AlGaSe2Te (R3m)

This crystal was modelled from SbGaSe2Te (R3m; itself made from Sb2Se2Te by substitution) by replacing Sb by Al.

The geometry is from PBE+D3(BJ) (420 eV cutoff) under symmetry constraints. Values from r2SCAN+D3(BJ)-ATM follow a separate relaxation.

Computing times, on virtual CPUs of a shared Intel Xeon (Granite Rapids) server
Method | k-points | One run
PBE+D3(BJ) | 12×12×12 | 3.8 min on 1 CPU
r2SCAN+D3(BJ)-ATM | 12×12×12 | 2.3 min on 1 CPU
One run is the wall time to compute the 5-atom cell from scratch, at fixed geometry with those k-points, plus any analysis of its bands, orbitals and charges, which differs between methods.

A machine-learned potential finds that this structure, once disturbed, distorts and gains at least 63 meV per atom. The density of states is a broadened average over interpolated bands, and can be 20% or more from the value at the Fermi level itself.

The crystal is trigonal (R3m). Its primitive cell in fractional coordinates:
a, b, c = 9.699, 9.699, 9.699 Å; α, β, γ = 22.24°, 22.24°, 22.24°
Ga 0.6077 0.6077 0.6077
Se 0.0081 0.0081 0.0081
Se 0.2312 0.2312 0.2312
Al 0.3954 0.3954 0.3954
Te 0.7867 0.7867 0.7867

Property | Method and value
Formation energy (eV/atom) | PBE+D3(BJ) gives −0.461, r2SCAN+D3(BJ)-ATM gives −0.534
Volume per atom (Å³) | PBE+D3(BJ) gives 22.92, r2SCAN+D3(BJ)-ATM gives 23.63
Density of states at E_F (states/eV per atom) | PBE+D3(BJ) gives 0.27, r2SCAN+D3(BJ)-ATM gives 0.24

It has no band gap in PBE+D3(BJ).